Relaxed structures: Cr2Si2O7

In Cr2Si2O7, one Cr atom in 6 was replaced by Ni, Zn or Sn. All runs used one cell of 33 atoms, in which the atoms and the lattice relaxed.

Cr2Si2O7 (C2/m), spin-polarized, not the ground state, relaxed in r2SCAN:
{"group": "C2/m", "cell": {"a": 6.167, "b": 8.246, "c": 4.617, "beta": 101.54}, "sites": [["Cr", "4g", 0, 0.3152, 0], ["O", "2c", 0, 0, 0.5], ["O", "4i", 0.1008, 0.5, 0.2683], ["O", "8j", 0.2407, 0.1653, 0.2127], ["Si", "4i", 0.2322, 0, 0.4049]]}

Cr2Si2O7 (C2/m), spin-polarized, not the ground state, relaxed in PBEsol:
{"group": "C2/m", "cell": {"a": 6.064, "b": 8.283, "c": 4.632, "beta": 101.13}, "sites": [["Cr", "4g", 0, 0.315, 0], ["O", "2c", 0, 0, 0.5], ["O", "4i", 0.0939, 0.5, 0.2692], ["O", "8j", 0.239, 0.1671, 0.2101], ["Si", "4i", 0.2368, 0, 0.4011]]}

Ni substituting for Cr in Cr2Si2O7 (C2/m), 1 in 6, spin-polarized, not the ground state, relaxed in r2SCAN:
{"group": "C2", "cell": {"a": 12.135, "b": 8.19, "c": 6.913, "beta": 91.09}, "sites": [["Cr", "2a", 0, 0.6544, 0], ["Cr", "4c", 0.1655, 0.5211, 0.6669], ["Cr", "4c", 0.1704, 0.1496, 0.6621], ["Ni", "2a", 0, 0.0254, 0], ["O", "2b", 0, 0.8451, 0.5], ["O", "4c", 0.0084, 0.4986, 0.7693], ["O", "4c", 0.019, 0.1658, 0.7521], ["O", "4c", 0.0591, 0.8331, 0.1543], ["O", "4c", 0.1158, 0.3387, 0.5027], ["O", "4c", 0.1552, 0.3022, 0.1484], ["O", "4c", 0.1557, 0.6696, 0.8949], ["O", "4c", 0.1727, 0.9979, 0.8777], ["O", "4c", 0.1742, 0.673, 0.4415], ["O", "4c", 0.1779, 0.0038, 0.4321], ["O", "4c", 0.2234, 0.336, 0.8202], ["Si", "4c", 0.0549, 0.3283, 0.2881], ["Si", "4c", 0.1076, 0.8388, 0.3751], ["Si", "4c", 0.2299, 0.831, 0.9531]]}

Ni substituting for Cr in Cr2Si2O7 (C2/m), 1 in 6, spin-polarized, not the ground state, relaxed in PBEsol:
{"group": "C2", "cell": {"a": 11.992, "b": 8.271, "c": 6.861, "beta": 91.54}, "sites": [["Cr", "2a", 0, 0.3524, 0], ["Cr", "4c", 0.1653, 0.4817, 0.3352], ["Cr", "4c", 0.1666, 0.8503, 0.3358], ["Ni", "2a", 0, 0.9735, 0], ["O", "2b", 0, 0.1631, 0.5], ["O", "4c", 0.0067, 0.5006, 0.2292], ["O", "4c", 0.0122, 0.8329, 0.242], ["O", "4c", 0.0704, 0.1712, 0.8543], ["O", "4c", 0.1141, 0.663, 0.4933], ["O", "4c", 0.154, 0.3348, 0.1109], ["O", "4c", 0.1616, 0.9966, 0.1151], ["O", "4c", 0.1667, 0.68, 0.8512], ["O", "4c", 0.1761, 0.3328, 0.557], ["O", "4c", 0.177, 0.9965, 0.5617], ["O", "4c", 0.2259, 0.6649, 0.1887], ["Si", "4c", 0.0592, 0.6691, 0.7135], ["Si", "4c", 0.1138, 0.1651, 0.6258], ["Si", "4c", 0.2146, 0.166, 0.0334]]}

Zn substituting for Cr in Cr2Si2O7 (C2/m), 1 in 6, spin-polarized, not the ground state, relaxed in r2SCAN:
{"group": "C2", "cell": {"a": 12.211, "b": 8.123, "c": 6.91, "beta": 92.38}, "sites": [["Cr", "2a", 0, 0.6629, 0], ["Cr", "4c", 0.1627, 0.5222, 0.6679], ["Cr", "4c", 0.1813, 0.1523, 0.653], ["O", "2b", 0, 0.861, 0.5], ["O", "4c", 0.0071, 0.4946, 0.7741], ["O", "4c", 0.0324, 0.1606, 0.7453], ["O", "4c", 0.0586, 0.8452, 0.151], ["O", "4c", 0.1192, 0.3381, 0.4914], ["O", "4c", 0.1385, 0.2611, 0.13], ["O", "4c", 0.1558, 0.6761, 0.8892], ["O", "4c", 0.1696, 0.6817, 0.446], ["O", "4c", 0.1811, 0.0107, 0.4238], ["O", "4c", 0.2081, 0.9924, 0.8426], ["O", "4c", 0.2225, 0.3391, 0.8246], ["Si", "4c", 0.0501, 0.3185, 0.2834], ["Si", "4c", 0.1051, 0.8493, 0.3741], ["Si", "4c", 0.2442, 0.8227, 0.943], ["Zn", "2a", 0, 0.0468, 0]]}

Zn substituting for Cr in Cr2Si2O7 (C2/m), 1 in 6, spin-polarized, not the ground state, relaxed in PBEsol:
{"group": "C2", "cell": {"a": 12.172, "b": 8.13, "c": 6.878, "beta": 91.58}, "sites": [["Cr", "2a", 0, 0.6616, 0], ["Cr", "4c", 0.1625, 0.5223, 0.6683], ["Cr", "4c", 0.1804, 0.1519, 0.6531], ["O", "2b", 0, 0.8625, 0.5], ["O", "4c", 0.0074, 0.4967, 0.7746], ["O", "4c", 0.0317, 0.1593, 0.7469], ["O", "4c", 0.0606, 0.8434, 0.1477], ["O", "4c", 0.1176, 0.3389, 0.4954], ["O", "4c", 0.1406, 0.2636, 0.1316], ["O", "4c", 0.1547, 0.6731, 0.8894], ["O", "4c", 0.1698, 0.6793, 0.4479], ["O", "4c", 0.182, 0.0118, 0.4248], ["O", "4c", 0.2036, 0.9944, 0.8465], ["O", "4c", 0.2233, 0.3386, 0.8206], ["Si", "4c", 0.0495, 0.3197, 0.2849], ["Si", "4c", 0.1068, 0.8481, 0.3729], ["Si", "4c", 0.241, 0.824, 0.9448], ["Zn", "2a", 0, 0.0457, 0]]}

Sn substituting for Cr in Cr2Si2O7 (C2/m), 1 in 6, spin-polarized, not the ground state, relaxed in r2SCAN:
{"group": "C2", "cell": {"a": 12.154, "b": 8.262, "c": 7.005, "beta": 92.29}, "sites": [["Cr", "2a", 0, 0.6513, 0], ["Cr", "4c", 0.1665, 0.5208, 0.6716], ["Cr", "4c", 0.1763, 0.1529, 0.6502], ["O", "2b", 0, 0.857, 0.5], ["O", "4c", 0.0085, 0.496, 0.7713], ["O", "4c", 0.024, 0.17, 0.7237], ["O", "4c", 0.0562, 0.83, 0.1585], ["O", "4c", 0.1249, 0.3459, 0.4936], ["O", "4c", 0.1447, 0.285, 0.1364], ["O", "4c", 0.1579, 0.6689, 0.8984], ["O", "4c", 0.171, 0.6776, 0.4489], ["O", "4c", 0.1774, 0.0076, 0.4205], ["O", "4c", 0.1816, 0.9893, 0.8623], ["O", "4c", 0.2238, 0.3348, 0.8232], ["Si", "4c", 0.0556, 0.3305, 0.291], ["Si", "4c", 0.1069, 0.8415, 0.3796], ["Si", "4c", 0.2367, 0.8251, 0.9489], ["Sn", "2a", 0, 0.04, 0]]}

Sn substituting for Cr in Cr2Si2O7 (C2/m), 1 in 6, spin-polarized, not the ground state, relaxed in PBEsol:
{"group": "C2", "cell": {"a": 12.097, "b": 8.266, "c": 6.982, "beta": 91.92}, "sites": [["Cr", "2a", 0, 0.6521, 0], ["Cr", "4c", 0.1665, 0.521, 0.6717], ["Cr", "4c", 0.1771, 0.1528, 0.6489], ["O", "2b", 0, 0.859, 0.5], ["O", "4c", 0.0091, 0.4973, 0.7713], ["O", "4c", 0.0263, 0.1698, 0.7197], ["O", "4c", 0.0575, 0.8269, 0.1561], ["O", "4c", 0.127, 0.3467, 0.4929], ["O", "4c", 0.1422, 0.2807, 0.1318], ["O", "4c", 0.1574, 0.6679, 0.8968], ["O", "4c", 0.1715, 0.6769, 0.4517], ["O", "4c", 0.1777, 0.0103, 0.4194], ["O", "4c", 0.1847, 0.9906, 0.8571], ["O", "4c", 0.2252, 0.3349, 0.8203], ["Si", "4c", 0.0545, 0.3306, 0.2917], ["Si", "4c", 0.1082, 0.8415, 0.3784], ["Si", "4c", 0.2365, 0.825, 0.9488], ["Sn", "2a", 0, 0.043, 0]]}
